Crystal record: NaAu3Co4O8 (Imm2)

NaAu3Co4O8 was derived from AuCoO2 (P63/mmc) by replacing 25% of the Au by Na in an ordered pattern.

The geometry is from HSE06 (420 eV cutoff) under symmetry constraints. Values from r2SCAN and the machine-learned potential PET-OMAD-S follow a separate relaxation.

Computing times, on virtual CPUs of a shared AMD EPYC server
Method | k-points | One run
HSE06 | 9×9×9 | 2.7 min on 16 CPUs
r2SCAN | 9×9×9 | 3.8 min on 2 CPUs
r2SCAN+rVV10 | 9×9×9 | 1.7 min on 2 CPUs
DSH | 5×5×5 | 76 s on 4 CPUs
PET-OMAD-S | n/a | under 1 s on 1 CPU
One run is the wall time to compute the 16-atom cell from scratch, at fixed geometry with those k-points, plus any analysis of its bands, orbitals and charges, which differs between methods. One run of DSH leaves out the run for its permittivity.

The properties listed below are for a state with no moment on Co.

The crystal is orthorhombic (Imm2). Its primitive cell in fractional coordinates:
a, b, c = 2.889, 5.002, 12.407 Å; α, β, γ = 101.63°, 96.69°, 90°
O 0.9624 0.294 0.9248
O 0.4592 0.7939 0.9184
O 0.0386 0.7062 0.0771
O 0.5391 0.2037 0.0782
O 0.2109 0.8755 0.4218
O 0.7114 0.3791 0.4229
O 0.7876 0.1193 0.5752
O 0.2908 0.6256 0.5816
Co 0.9998 0.0019 0.9995
Co 0.5002 0.4969 0.0004
Co 0.7502 0.7524 0.5005
Co 0.2498 0.2465 0.4996
Na 0.875 0.2115 0.75
Au 0.375 0.7107 0.75
Au 0.1246 0.7909 0.2491
Au 0.6254 0.2917 0.2509

Co has 6 O at 1.88 to 1.96 Å.

At 0 K, PBEsol in a DFT program finds it unstable, with imaginary vibration at the zone centre (down to 37i cm⁻¹).

Band gap (eV): HSE06 gives 1.38, r2SCAN gives 0.66
Formation energy (eV/atom): HSE06 gives −0.997, r2SCAN gives −1.049
Volume per atom (Å³): HSE06 gives 10.90, r2SCAN gives 10.94, PET-OMAD-S gives 10.78

In HSE06 the gap is indirect. PBEsol in a DFT program disagrees on the band gap, giving 0.14 eV.